Relaxed structures: Sb4SeTe5

Films of Sb4SeTe5 were cut with (010) or (100) faces. Each has the bulk's composition, and bare surfaces. Indices refer to the conventional cell of the ordered crystal (Imm2). The in-plane lattice was held at the bulk's, and all atoms relaxed.

The (010) surface of Sb4SeTe5 (Imm2), 12.3 Å film, relaxed in PBEsol:
40
Lattice="22.2296 0 0 0 4.3301 0 0 0 22.2583" pbc="T T F"
Te 9.848 0 3.257
Te 7.848 2.165 4.403
Te 10.991 0 5.734
Te 13.989 2.165 6.347
Sb 6.842 0 6.419
Te 4.307 2.165 6.636
Sb 16.124 0 6.696
Te 22.168 2.165 6.836
Sb 9.107 2.165 6.855
Sb 2.264 0 7.055
Se 18.058 2.165 7.054
Sb 20.215 0 7.295
Te 11.261 0 9.015
Sb 13.221 2.165 9.09
Se 6.484 0 9.536
Te 15.692 0 9.544
Sb 4.599 2.165 9.608
Te 2.385 0 9.856
Sb 17.936 2.165 9.915
Te 20.073 0 10.113
Te 8.958 2.165 12.146
Sb 6.822 0 12.344
Te 13.5 2.165 12.402
Sb 15.714 0 12.65
Te 4.577 2.165 12.714
Se 17.599 2.165 12.722
Sb 2.106 0 13.169
Te 0.146 2.165 13.243
Sb 9.1 2.165 14.964
Se 6.944 0 15.205
Sb 13.379 2.165 15.203
Te 11.053 0 15.422
Sb 20.222 0 15.403
Te 15.422 0 15.622
Sb 5.009 2.165 15.562
Sb 17.957 2.165 15.839
Te 2.874 0 15.911
Te 22.106 2.165 16.524
Te 18.963 0 17.855
Te 20.962 2.165 19.001

The (100) surface of Sb4SeTe5 (Imm2), 8.7 Å film, relaxed in PBEsol:
40
Lattice="6.1765 0 0 0 22.2296 0 0 0 19.4913" pbc="T T F"
Sb 0 7.484 5.969
Te 3.088 7.934 6.141
Sb 0 13.516 6.227
Te 3.088 13.769 6.242
Te 0 21.916 6.345
Sb 0 4.614 6.674
Te 3.088 4.141 6.769
Te 3.088 10.884 6.758
Te 3.088 0.032 6.996
Sb 0 19.139 6.997
Se 3.088 18.643 7.116
Te 0 10.967 7.328
Te 0 15.607 8.304
Se 0 6.488 8.55
Sb 3.088 15.533 8.589
Sb 3.088 6.513 8.658
Sb 3.088 2.271 8.969
Te 0 2.217 9.111
Sb 3.088 20.314 9.088
Te 0 20.315 9.542
Te 3.088 9.2 9.95
Sb 0 9.199 10.403
Te 3.088 13.332 10.381
Sb 0 13.386 10.522
Sb 0 17.628 10.833
Sb 0 4.418 10.902
Se 3.088 17.602 10.941
Te 3.088 4.493 11.187
Te 3.088 22.082 12.163
Se 0 7.528 12.375
Sb 3.088 8.024 12.494
Te 0 11.147 12.495
Te 0 15.256 12.722
Te 0 21.998 12.733
Sb 3.088 15.729 12.818
Te 3.088 10.801 13.147
Te 0 2.654 13.249
Sb 3.088 2.401 13.264
Te 0 19.048 13.35
Sb 3.088 18.599 13.522
